Trigonal NiCo5Pd2 from first principles

NiCo5Pd2 was built from FeCo5Pd2 (P3m1; itself made from Co by substitution) by replacing Fe by Ni.

Structure relaxed by LDA in a DFT program. Relaxed separately: the machine-learned potential MACE-MPA-0.

Computing times, on virtual CPUs of a shared Intel Xeon (Granite Rapids) server
Method | k-points | One run
LDA | 18×18×3 | 82 s on 16 CPUs
MACE-MPA-0 | n/a | under 1 s on 1 CPU
One run is the wall time to compute the 8-atom cell from scratch, at fixed geometry with those k-points, plus any analysis of its bands, orbitals and charges, which differs between methods.

The density of states is a broadened average over interpolated bands, and can be 20% or more from the value at the Fermi level itself. Bulk NiCo5Pd2 was computed with parallel spins. At its relaxed geometry under LDA, one antiparallel start ends about 150 meV per magnetic atom higher, and no other order was tried.

data_NiCo5Pd2
_symmetry_space_group_name_H-M 'P3m1'
_symmetry_Int_Tables_number 156
_cell_length_a 2.532
_cell_length_b 2.532
_cell_length_c 16.182
_cell_angle_alpha 90
_cell_angle_beta 90
_cell_angle_gamma 120
loop_
_atom_site_label
_atom_site_fract_x
_atom_site_fract_y
_atom_site_fract_z
Ni1 0.3333 0.6667 0.1683
Co1 0 0 0.0513
Co2 0 0 0.5813
Co3 0.3333 0.6667 0.6975
Co4 0 0 0.816
Co5 0.3333 0.6667 0.9343
Pd1 0 0 0.3014
Pd2 0.3333 0.6667 0.4499

Property | LDA | MACE-MPA-0
Formation energy (eV/atom) | 0.084 | 0.058
Spin moment per atom (μB) | 1.12 | n/a
Volume per atom (Å³) | 11.23 | 12.24
Bulk modulus (GPa) | n/a | 188
Density of states at E_F (states/eV per atom) | 0.98 | n/a

It has no band gap in LDA, and the states at the Fermi level are mainly Co d and Pd d.

At 0 K, MACE-MPA-0 finds no imaginary vibration at the zone centre. In LDA it is unstable against its elements.